Relaxed structures: TaNO

One point defect at a time was put into TaNO: N vacancy; O vacancy; Ta vacancy. The perfect cell has 30 atoms. Its lattice was held, and the atoms relaxed.

TaNO (I41md), relaxed in r2SCAN+D3(BJ):
{"group": "I4_1md", "cell": {"a": 3.903, "c": 10.231}, "sites": [["N", "4a", 0, 0, 0.1881], ["O", "4a", 0, 0, 0.7707], ["Ta", "4a", 0, 0, 0.9986]]}

A neutral N vacancy in TaNO (I41md), 30-atom cell, relaxed in r2SCAN:
29
Lattice="1.9538 -5.8614 -5.1385 -1.9538 5.8614 -5.1385 5.8614 1.9538 5.1385" pbc="T T T"
Ta 0.053 1.969 -7.649
N 1.938 -1.942 -7.099
N 1.97 1.942 -7.099
O -0.058 1.962 -5.486
O 3.9 1.949 -5.376
Ta 1.957 -5.822 -5.112
Ta 1.944 -1.957 -5.144
Ta 1.963 1.957 -5.144
N 1.949 -3.882 -4.485
N 1.954 0 -4.501
N 1.958 3.882 -4.485
O 1.861 -1.963 -2.752
O 5.861 -1.954 -2.839
O 2.046 1.963 -2.752
O 5.755 1.978 -2.75
O 2.06 5.837 -2.75
Ta 1.954 0 -2.557
Ta 5.823 0.02 -2.557
Ta 1.901 3.892 -2.511
N 3.888 -0.071 -1.914
N 0.019 0.071 -1.914
O 2.012 3.9 -0.348
O 5.869 0.005 -0.238
O 1.954 0 -0.149
Ta 3.905 -0.04 0.026
Ta 3.908 3.908 0.105
N 3.93 1.944 0.641
N 3.885 5.871 0.641
Ta 3.946 1.934 2.581

A neutral N vacancy in TaNO (I41md), 30-atom cell, relaxed in PBEsol:
29
Lattice="1.953 -5.8591 -5.1123 -1.953 5.8591 -5.1123 5.8591 1.953 5.1123" pbc="T T T"
Ta 0.051 1.972 -7.612
N 1.938 -1.945 -7.077
N 1.968 1.945 -7.077
O -0.063 1.965 -5.449
O 3.897 1.948 -5.347
Ta 1.955 -5.819 -5.085
Ta 1.95 -1.955 -5.124
Ta 1.956 1.955 -5.124
N 1.944 -3.88 -4.47
N 1.953 0 -4.492
N 1.962 3.88 -4.47
O 5.859 -1.953 -2.826
O 1.855 -1.961 -2.731
O 2.051 1.961 -2.731
O 5.751 1.98 -2.723
O 2.061 5.832 -2.723
Ta 1.953 0 -2.547
Ta 5.819 0.026 -2.54
Ta 1.902 3.888 -2.5
N 3.885 -0.075 -1.913
N 0.021 0.075 -1.913
O 2.016 3.894 -0.336
O 5.868 0.005 -0.234
O 1.953 0 -0.139
Ta 3.904 -0.041 0.027
Ta 3.906 3.906 0.13
N 3.931 1.938 0.63
N 3.881 5.874 0.63
Ta 3.946 1.927 2.572

A neutral N vacancy in TaNO (I41md), 30-atom cell, relaxed in r2SCAN+D3(BJ):
29
Lattice="1.9517 -5.8551 -5.1155 -1.9517 5.8551 -5.1155 5.8551 1.9517 5.1155" pbc="T T T"
Ta 0.047 1.967 -7.613
N 1.939 -1.939 -7.074
N 1.964 1.939 -7.074
O -0.057 1.962 -5.455
O 3.895 1.944 -5.354
Ta 1.954 -5.816 -5.087
Ta 1.943 -1.954 -5.119
Ta 1.96 1.954 -5.119
N 1.941 -3.878 -4.469
N 1.952 0 -4.486
N 1.962 3.878 -4.469
O 5.855 -1.952 -2.82
O 1.854 -1.96 -2.739
O 2.05 1.96 -2.739
O 5.743 1.976 -2.736
O 2.063 5.831 -2.736
Ta 1.952 0 -2.543
Ta 5.817 0.019 -2.543
Ta 1.905 3.888 -2.497
N 3.884 -0.075 -1.91
N 0.02 0.075 -1.91
O 2.009 3.893 -0.34
O 5.864 0.007 -0.239
O 1.952 0 -0.146
Ta 3.901 -0.039 0.029
Ta 3.903 3.903 0.106
N 3.926 1.942 0.633
N 3.88 5.865 0.633
Ta 3.941 1.932 2.572

A neutral O vacancy in TaNO (I41md), 30-atom cell, relaxed in r2SCAN:
29
Lattice="1.9538 -5.8614 -5.1385 -1.9538 5.8614 -5.1385 5.8614 1.9538 5.1385" pbc="T T T"
Ta 0 1.954 -7.714
N 1.972 -1.842 -7.073
N 1.965 1.869 -7.07
O 0 1.954 -5.366
O 3.902 1.956 -5.359
Ta 1.95 -1.933 -5.128
Ta 1.948 1.952 -5.107
N 1.954 -3.908 -4.514
N 1.955 -0.001 -4.497
N 1.952 3.923 -4.475
O 2 -1.955 -2.789
O 5.901 -1.965 -2.823
O 1.914 1.965 -2.823
O 5.815 1.955 -2.789
Ta 1.981 -0.002 -2.538
Ta 5.834 0.002 -2.538
Ta 1.955 3.924 -2.528
N 3.908 0 -1.949
N 3.896 3.992 -1.931
O 1.955 0.023 -0.255
O 5.86 -0.023 -0.255
O 1.959 3.905 -0.22
Ta 3.913 3.909 0.032
Ta 3.912 7.794 0.011
Ta 3.908 0 0.078
N 3.906 5.862 0.641
N 3.91 1.939 0.664
Ta 3.907 1.937 2.61
N 5.843 1.842 3.204

A neutral O vacancy in TaNO (I41md), 30-atom cell, relaxed in PBEsol:
29
Lattice="1.953 -5.8591 -5.1123 -1.953 5.8591 -5.1123 5.8591 1.953 5.1123" pbc="T T T"
Ta 0 1.953 -7.679
N 1.971 -1.83 -7.049
N 1.961 1.864 -7.041
O 0 1.953 -5.327
O 3.9 1.956 -5.336
Ta 1.949 -1.929 -5.102
Ta 1.946 1.956 -5.077
N 1.953 -3.906 -4.504
N 1.963 0 -4.481
N 1.962 3.921 -4.458
O 2.002 -1.954 -2.769
O 5.906 -1.964 -2.799
O 1.906 1.964 -2.799
O 5.81 1.954 -2.769
Ta 1.976 -0.008 -2.523
Ta 5.836 0.008 -2.523
Ta 1.959 3.905 -2.505
N 3.906 0 -1.941
N 3.898 3.995 -1.928
O 1.953 0.017 -0.243
O 5.859 -0.017 -0.243
O 1.959 3.903 -0.224
Ta 3.913 3.903 0.035
Ta 3.91 7.788 0.01
Ta 3.906 0 0.072
N 3.896 5.859 0.632
N 3.897 1.938 0.654
Ta 3.9 1.955 2.607
N 5.842 1.83 3.176

A neutral O vacancy in TaNO (I41md), 30-atom cell, relaxed in r2SCAN+D3(BJ):
29
Lattice="1.9517 -5.8551 -5.1155 -1.9517 5.8551 -5.1155 5.8551 1.9517 5.1155" pbc="T T T"
Ta 0 1.952 -7.678
N 1.97 -1.835 -7.045
N 1.963 1.864 -7.041
O 0 1.952 -5.341
O 3.898 1.952 -5.332
Ta 1.948 -1.93 -5.101
Ta 1.946 1.952 -5.08
N 1.952 -3.903 -4.499
N 1.95 0.001 -4.481
N 1.949 3.92 -4.46
O 2 -1.952 -2.776
O 5.896 -1.965 -2.807
O 1.911 1.965 -2.807
O 5.807 1.952 -2.776
Ta 1.977 0.001 -2.524
Ta 5.829 -0.001 -2.524
Ta 1.953 3.927 -2.515
N 3.903 0 -1.946
N 3.892 3.991 -1.926
O 1.952 0.024 -0.251
O 5.855 -0.024 -0.251
O 1.957 3.903 -0.217
Ta 3.909 3.904 0.035
Ta 3.907 7.785 0.014
Ta 3.903 0 0.076
N 3.905 5.854 0.635
N 3.906 1.935 0.656
Ta 3.902 1.928 2.6
N 5.837 1.835 3.185

A neutral Ta vacancy in TaNO (I41md), 30-atom cell, spin-polarized, relaxed in r2SCAN:
29
Lattice="1.9538 -5.8614 -5.1385 -1.9538 5.8614 -5.1385 5.8614 1.9538 5.1385" pbc="T T T"
Ta -0.106 1.837 -7.489
N 1.946 -1.926 -7.076
N 1.855 2.023 -7.076
O 3.875 2.067 -5.543
O -0.023 1.86 -5.36
Ta 1.886 -1.793 -5.139
Ta 2.022 1.991 -5.073
N 2.109 0.057 -4.515
N 1.831 -3.795 -4.438
N 1.886 3.9 -4.444
O 1.957 -1.979 -2.885
O 5.996 -2.035 -2.829
O 1.999 1.929 -2.816
O 1.893 5.87 -2.752
Ta 5.911 0.025 -2.698
Ta 2.177 -0.054 -2.499
O 5.793 1.96 -2.544
Ta 1.932 3.896 -2.491
N 0.045 -0.122 -2.309
N 4.064 -0.217 -1.943
N 3.848 4.01 -1.901
O 2.034 0.174 -0.485
O 1.919 3.729 -0.177
Ta 3.845 -0.072 0.017
O 5.85 0.101 -0.031
Ta 3.86 3.975 0.094
N 3.869 1.899 0.63
N 3.869 5.807 0.602
Ta 3.757 1.947 2.782

A neutral Ta vacancy in TaNO (I41md), 30-atom cell, spin-polarized, relaxed in PBEsol:
29
Lattice="1.953 -5.8591 -5.1123 -1.953 5.8591 -5.1123 5.8591 1.953 5.1123" pbc="T T T"
Ta -0.087 1.834 -7.478
N 1.945 -1.957 -7.05
N 1.854 2.043 -7.045
O 3.88 2.036 -5.494
O -0.011 1.866 -5.315
Ta 1.887 -1.826 -5.117
Ta 2.021 2.003 -5.053
N 2.078 0.049 -4.497
N 1.834 -3.763 -4.395
N 1.897 3.917 -4.435
O 1.927 -1.966 -2.818
O 5.97 -2.019 -2.778
O 1.988 1.935 -2.812
Ta 5.9 0.017 -2.685
O 1.886 5.853 -2.691
Ta 2.134 -0.044 -2.482
O 5.833 1.951 -2.543
Ta 1.941 3.895 -2.48
N 4.046 -0.182 -1.944
N 3.851 3.966 -1.888
O 2.012 0.2 -0.477
O 1.922 3.734 -0.157
Ta 3.838 -0.049 0.012
O 5.843 0.089 -0.048
Ta 3.878 3.937 0.101
N 3.868 5.789 0.581
N 3.921 1.889 0.668
N 5.881 1.866 2.687
Ta 3.787 1.941 2.765

A neutral Ta vacancy in TaNO (I41md), 30-atom cell, spin-polarized, relaxed in r2SCAN+D3(BJ):
29
Lattice="1.9517 -5.8551 -5.1155 -1.9517 5.8551 -5.1155 5.8551 1.9517 5.1155" pbc="T T T"
Ta -0.104 1.836 -7.461
N 1.942 -1.922 -7.049
N 1.857 2.021 -7.05
O 3.875 2.07 -5.51
O -0.021 1.858 -5.334
Ta 1.882 -1.794 -5.114
Ta 2.021 1.989 -5.049
N 2.107 0.055 -4.498
N 1.83 -3.804 -4.432
N 1.879 3.894 -4.427
O 1.956 -1.98 -2.874
O 5.999 -2.029 -2.814
O 1.995 1.925 -2.798
Ta 5.901 0.028 -2.686
O 1.892 5.865 -2.742
Ta 2.173 -0.053 -2.484
O 5.783 1.958 -2.529
Ta 1.928 3.892 -2.477
N 0.047 -0.133 -2.291
N 4.056 -0.224 -1.933
N 3.846 4.01 -1.901
O 2.027 0.181 -0.472
O 1.918 3.72 -0.178
Ta 3.838 -0.07 0.025
O 5.842 0.1 -0.028
Ta 3.858 3.974 0.091
N 3.869 1.902 0.623
N 3.859 5.808 0.591
Ta 3.759 1.948 2.77
